Relaxed structures: C2N2H5Cl

Sheets with different numbers of (001) layers were taken from layered C2N2H5Cl, stacked as in the bulk. Each sheet stands free in vacuum, and its atoms and in-plane lattice relaxed.

C2N2H5Cl (Cmc21), relaxed in HSE06+D3 (VASP):
{"group": "Cmc2_1", "cell": {"a": 5.043, "b": 9.064, "c": 9.758}, "sites": [["C", "4a", 0, 0.0397, 0.0083], ["C", "4a", 0, 0.1202, 0.502], ["Cl", "4a", 0, 0.499, 0.7566], ["H", "4a", 0, 0.2838, 0.3486], ["H", "8b", 0.168, 0.1283, 0.3091], ["H", "8b", 0.1773, 0.1614, 0.5532], ["N", "4a", 0, 0.1665, 0.0145], ["N", "4a", 0, 0.1696, 0.358]]}

C2N2H5Cl (Cmc21), relaxed in rVV10 (our DFT code):
{"group": "Cmc2_1", "cell": {"a": 5.015, "b": 9.117, "c": 9.453}, "sites": [["C", "4a", 0, 0.0424, 0.0034], ["C", "4a", 0, 0.1176, 0.5066], ["Cl", "4a", 0, 0.4932, 0.7484], ["H", "4a", 0, 0.292, 0.3561], ["H", "8b", 0.1707, 0.1386, 0.3063], ["H", "8b", 0.1799, 0.1555, 0.5616], ["N", "4a", 0, 0.1697, 0.0029], ["N", "4a", 0, 0.1773, 0.3593]]}

C2N2H5Cl (Cmc21), relaxed in r2SCAN+D3(BJ) (our DFT code):
{"group": "Cmc2_1", "cell": {"a": 5.007, "b": 9.094, "c": 9.327}, "sites": [["C", "4a", 0, 0.0426, 0.0009], ["C", "4a", 0, 0.1168, 0.5064], ["Cl", "4a", 0, 0.4902, 0.7502], ["H", "4a", 0, 0.2926, 0.3589], ["H", "8b", 0.1697, 0.1414, 0.306], ["H", "8b", 0.179, 0.1532, 0.5626], ["N", "4a", 0, 0.1692, 0.9996], ["N", "4a", 0, 0.1787, 0.3596]]}

A sheet of C2N2H5Cl (Cmc21), 1 layer, relaxed in HSE06+D3 (VASP):
10
Lattice="5.3089 0 0 -2.6544 4.4379 0 0 0 15.9609" pbc="T T F"
N 0 1.25 6.332
C 0 0.159 6.701
H 1.765 2.711 6.743
H 3.544 2.711 6.743
C 2.654 3.209 7.137
N 2.654 3.106 8.606
H 2.654 2.093 8.874
H -1.797 3.563 8.987
H 1.797 3.563 8.987
Cl 2.654 0.094 9.158

A sheet of C2N2H5Cl (Cmc21), 1 layer, relaxed in rVV10 (our DFT code):
10
Lattice="5.3551 0 0 -2.6775 4.4833 0 0 0 15.9609" pbc="T T F"
N 0 1.304 6.404
C 0 0.192 6.74
H 1.781 2.773 6.722
H 3.574 2.773 6.722
C 2.678 3.265 7.124
N 2.678 3.111 8.61
H 2.678 2.08 8.848
H -1.81 3.562 9
H 1.81 3.562 9
Cl 2.678 0.065 9.097

A sheet of C2N2H5Cl (Cmc21), 1 layer, relaxed in r2SCAN+D3(BJ) (our DFT code):
10
Lattice="5.3685 0 0 -2.6842 4.4538 0 0 0 15.9609" pbc="T T F"
N 0 1.278 6.392
C 0 0.18 6.742
H 1.793 2.745 6.746
H 3.575 2.745 6.746
C 2.684 3.236 7.142
N 2.684 3.102 8.616
H 2.684 2.081 8.856
Cl 2.684 0.065 9.038
H -1.824 3.552 8.995
H 1.824 3.552 8.995

A sheet of C2N2H5Cl (Cmc21), 2 layers, relaxed in HSE06+D3 (VASP):
20
Lattice="5.2747 0 0 -2.6373 4.4644 0 0 0 20.6873" pbc="T T F"
N 0 1.163 6.082
C 0 0.07 6.446
H 1.749 2.647 6.482
H 3.526 2.647 6.482
C 2.637 3.145 6.878
N 2.637 3.042 8.345
H 2.637 2.032 8.623
H -1.785 3.497 8.735
H 1.785 3.497 8.735
Cl 2.637 0.036 8.95
N 2.637 3.261 11.374
H -0.89 1.774 11.693
H 0.89 1.774 11.693
C 2.637 4.359 11.722
C 0 1.295 12.107
N 0 1.452 13.57
H 0 2.473 13.81
H 0.857 1.006 13.965
H 4.418 1.006 13.965
Cl 2.637 0.003 14.139

A sheet of C2N2H5Cl (Cmc21), 2 layers, relaxed in rVV10 (our DFT code):
20
Lattice="5.2803 0 0 -2.6402 4.5294 0 0 0 20.6873" pbc="T T F"
N 0 1.231 6.277
H 1.744 2.741 6.546
H 3.536 2.741 6.546
C 0 0.115 6.596
C 2.64 3.227 6.958
N 2.64 3.051 8.439
H 2.64 2.021 8.68
H -1.781 3.498 8.848
H 1.781 3.498 8.848
Cl 2.64 0.017 9.04
N 2.64 3.26 11.369
H -0.899 1.743 11.562
H 0.899 1.743 11.562
C 2.64 4.38 11.676
C 0 1.278 11.991
N 0 1.508 13.466
H 0 2.548 13.664
H 0.866 1.07 13.876
H 4.415 1.07 13.876
Cl 2.64 0.024 13.982

A sheet of C2N2H5Cl (Cmc21), 2 layers, relaxed in r2SCAN+D3(BJ) (our DFT code):
20
Lattice="5.2867 0 0 -2.6433 4.5076 0 0 0 20.6873" pbc="T T F"
N 0 1.207 6.276
C 0 0.105 6.611
H 1.753 2.723 6.587
H 3.533 2.723 6.587
C 2.643 3.209 6.992
N 2.643 3.057 8.461
H 2.643 2.04 8.709
H -1.791 3.505 8.859
H 1.791 3.505 8.859
Cl 2.643 0.03 9.007
N 2.643 3.241 11.372
H -0.893 1.721 11.557
H 0.893 1.721 11.557
C 2.643 4.352 11.676
C 0 1.263 11.986
N 0 1.494 13.447
H 0 2.525 13.637
Cl 2.643 0.025 13.915
H 0.859 1.062 13.852
H 4.428 1.062 13.852

A sheet of C2N2H5Cl (Cmc21), 3 layers, relaxed in HSE06+D3 (VASP):
30
Lattice="5.2667 0 0 -2.6334 4.4744 0 0 0 25.4138" pbc="T T F"
N 0 1.141 5.868
C 0 0.048 6.232
H 1.745 2.635 6.27
H 3.522 2.635 6.27
C 2.633 3.133 6.665
N 2.633 3.032 8.132
H 2.633 2.023 8.411
H -1.781 3.489 8.521
H 1.781 3.489 8.521
Cl 2.633 0.024 8.731
N 2.633 3.269 11.149
H -0.89 1.777 11.424
H 0.89 1.777 11.424
C 2.633 4.372 11.48
C 0 1.305 11.845
N 0 1.481 13.304
H 0 2.501 13.543
H 0.852 1.041 13.712
H 4.415 1.041 13.712
Cl 2.633 0.016 13.914
N 0 1.29 16.324
H 1.743 2.786 16.634
H 3.524 2.786 16.634
C 0 0.192 16.669
C 2.633 3.264 17.05
N 2.633 3.102 18.513
H 2.633 2.081 18.75
H -1.776 3.548 18.908
H 1.776 3.548 18.908
Cl 2.633 0.085 19.075

A sheet of C2N2H5Cl (Cmc21), 3 layers, relaxed in rVV10 (our DFT code):
30
Lattice="5.2539 0 0 -2.6269 4.5466 0 0 0 25.4138" pbc="T T F"
N 0 1.214 6.179
H 1.731 2.74 6.435
H 3.523 2.74 6.435
C 0 0.096 6.495
C 2.627 3.223 6.849
N 2.627 3.039 8.329
H 2.627 2.009 8.565
H -1.769 3.486 8.741
H 1.769 3.486 8.741
Cl 2.627 0.006 8.932
N 2.627 3.258 11.262
H -0.899 1.725 11.382
H 0.899 1.725 11.382
C 2.627 4.384 11.544
C 0 1.272 11.823
N 0 1.538 13.289
H 0 2.578 13.48
H 0.859 1.111 13.721
H 4.395 1.111 13.721
Cl 2.627 0.026 13.898
N 0 1.366 16.221
H 1.728 2.901 16.393
H 3.526 2.901 16.393
C 0 0.244 16.522
C 2.627 3.362 16.826
N 2.627 3.12 18.299
H 2.627 2.079 18.491
H -1.762 3.556 18.712
H 1.762 3.556 18.712
Cl 2.627 0.074 18.821

A sheet of C2N2H5Cl (Cmc21), 3 layers, relaxed in r2SCAN+D3(BJ) (our DFT code):
30
Lattice="5.252 0 0 -2.626 4.5308 0 0 0 25.4138" pbc="T T F"
N 0 1.194 6.181
C 0 0.091 6.513
H 1.736 2.732 6.483
H 3.516 2.732 6.483
C 2.626 3.217 6.89
N 2.626 3.06 8.358
H 2.626 2.042 8.604
H -1.775 3.507 8.759
H 1.775 3.507 8.759
Cl 2.626 0.033 8.91
N 2.626 3.236 11.272
H -0.893 1.694 11.397
H 0.893 1.694 11.397
C 2.626 4.353 11.556
C 0 1.247 11.837
N 0 1.506 13.29
H 0 2.537 13.479
H 0.851 1.083 13.715
H 4.401 1.083 13.715
Cl 2.626 0.004 13.855
N 0 1.358 16.207
H 1.733 2.902 16.382
H 3.519 2.902 16.382
C 0 0.246 16.51
C 2.626 3.357 16.814
N 2.626 3.119 18.274
H 2.626 2.087 18.461
H -1.768 3.551 18.68
H 1.768 3.551 18.68
Cl 2.626 0.079 18.752
